Relaxed structures: NbSeSI2

In a sheet of NbSeSI2, a fraction x of the Nb atoms was replaced by Ta. Every composition used one cell of 10 atoms with 2 of these sites, and the atoms and the in-plane lattice relaxed.

A sheet of TaNbSe2S2I4, relaxed in PBEsol (VASP):
10
Lattice="7.0508 -0.0061 0 -3.5203 5.8828 0 0 0 17.3519" pbc="T T F"
Se 6.869 -0.006 6.493
I 2.249 2.372 7.048
I -1.292 3.509 7.041
S 1.679 5.873 7.879
Nb 0.001 1.437 8.676
Ta 3.529 4.446 8.676
S -1.669 5.876 9.473
I 4.806 2.369 10.304
I 1.298 3.507 10.311
Se 0.181 0 10.859

A sheet of TaSeSI2, relaxed in PBEsol (VASP):
10
Lattice="7.0514 -0.0061 0 -3.5206 5.8742 0 0 0 17.3519" pbc="T T F"
Se 6.87 -0.006 6.486
I 2.237 2.374 7.045
I -1.288 3.497 7.045
S 5.197 -0.005 7.877
Ta 0.001 1.43 8.676
Ta 3.53 4.438 8.676
S 1.855 -0.002 9.475
I 4.818 2.371 10.307
I 1.294 3.495 10.307
Se 0.181 0 10.866
